Relaxed structures: Ni3S2

In Ni3S2, every S atom was replaced by O or Se. Each began in the structure of Ni3S2, and the atoms and the lattice relaxed within its symmetry.

Ni3S2 (Cmcm), relaxed in r2SCAN (VASP):
{"group": "Cmcm", "cell": {"a": 3.205, "b": 11.061, "c": 6.78}, "sites": [["Ni", "4c", 0, 0.4622, 0.75], ["Ni", "8f", 0, 0.335, 0.0679], ["S", "4a", 0, 0, 0], ["S", "4c", 0, 0.2601, 0.75]]}

Ni3S2 (Cmcm), relaxed in PBEsol (VASP):
{"group": "Cmcm", "cell": {"a": 3.178, "b": 10.938, "c": 6.742}, "sites": [["Ni", "4c", 0, 0.4621, 0.75], ["Ni", "8f", 0, 0.3342, 0.0657], ["S", "4a", 0, 0, 0], ["S", "4c", 0, 0.2598, 0.75]]}

Ni3S2 (Cmcm), relaxed in SOGGA (VASP):
{"group": "Cmcm", "cell": {"a": 3.156, "b": 10.884, "c": 6.724}, "sites": [["Ni", "4c", 0, 0.4621, 0.75], ["Ni", "8f", 0, 0.3342, 0.0652], ["S", "4a", 0, 0, 0], ["S", "4c", 0, 0.2598, 0.75]]}

Ni3O2 (Cmcm), spin-polarized, unstable to distortion according to a learned potential, relaxed in r2SCAN (VASP):
{"group": "Cmcm", "cell": {"a": 2.761, "b": 9.959, "c": 7.607}, "sites": [["Ni", "4c", 0, 0.4027, 0.75], ["Ni", "8f", 0, 0.3738, 0.0935], ["O", "4a", 0, 0, 0], ["O", "4c", 0, 0.2151, 0.75]]}

Ni3O2 (Cmcm), spin-polarized, unstable to distortion according to a learned potential, relaxed in PBEsol (VASP) (doubtful):
{"group": "Cmcm", "cell": {"a": 2.702, "b": 9.646, "c": 7.57}, "sites": [["Ni", "4c", 0, 0.4007, 0.75], ["Ni", "8f", 0, 0.3713, 0.0911], ["O", "4a", 0, 0, 0], ["O", "4c", 0, 0.2111, 0.75]]}

Ni3O2 (Cmcm), spin-polarized, unstable to distortion according to a learned potential, relaxed in SOGGA (VASP) (doubtful):
{"group": "Cmcm", "cell": {"a": 2.68, "b": 9.579, "c": 7.493}, "sites": [["Ni", "4c", 0, 0.4081, 0.75], ["Ni", "8f", 0, 0.3648, 0.0884], ["O", "4a", 0, 0, 0], ["O", "4c", 0, 0.2167, 0.75]]}

Ni3Se2 (Cmcm), relaxed in r2SCAN (VASP):
{"group": "Cmcm", "cell": {"a": 3.428, "b": 11.491, "c": 6.989}, "sites": [["Ni", "4c", 0, 0.465, 0.75], ["Ni", "8f", 0, 0.3382, 0.0684], ["Se", "4a", 0, 0, 0], ["Se", "4c", 0, 0.2594, 0.75]]}

Ni3Se2 (Cmcm), relaxed in SOGGA (VASP):
{"group": "Cmcm", "cell": {"a": 3.389, "b": 11.241, "c": 6.943}, "sites": [["Ni", "4c", 0, 0.466, 0.75], ["Ni", "8f", 0, 0.336, 0.0649], ["Se", "4a", 0, 0, 0], ["Se", "4c", 0, 0.2588, 0.75]]}

Ni3Se2 (Cmcm), held on the lattice of Ni3S2, relaxed in r2SCAN (VASP):
{"group": "Cmcm", "cell": {"a": 3.206, "b": 11.062, "c": 6.781}, "sites": [["Ni", "4c", 0, 0.466, 0.75], ["Ni", "8f", 0, 0.3372, 0.0658], ["Se", "4a", 0, 0, 0], ["Se", "4c", 0, 0.2608, 0.75]]}

Ni3Se2 (Cmcm), held on the lattice of Ni3S2, relaxed in PBEsol (VASP):
{"group": "Cmcm", "cell": {"a": 3.178, "b": 10.938, "c": 6.742}, "sites": [["Ni", "4c", 0, 0.4666, 0.75], ["Ni", "8f", 0, 0.3365, 0.064], ["Se", "4a", 0, 0, 0], ["Se", "4c", 0, 0.2605, 0.75]]}

Ni3Se2 (Cmcm), held on the lattice of Ni3S2, relaxed in SOGGA (VASP):
{"group": "Cmcm", "cell": {"a": 3.156, "b": 10.883, "c": 6.724}, "sites": [["Ni", "4c", 0, 0.4667, 0.75], ["Ni", "8f", 0, 0.3363, 0.0636], ["Se", "4a", 0, 0, 0], ["Se", "4c", 0, 0.2607, 0.75]]}
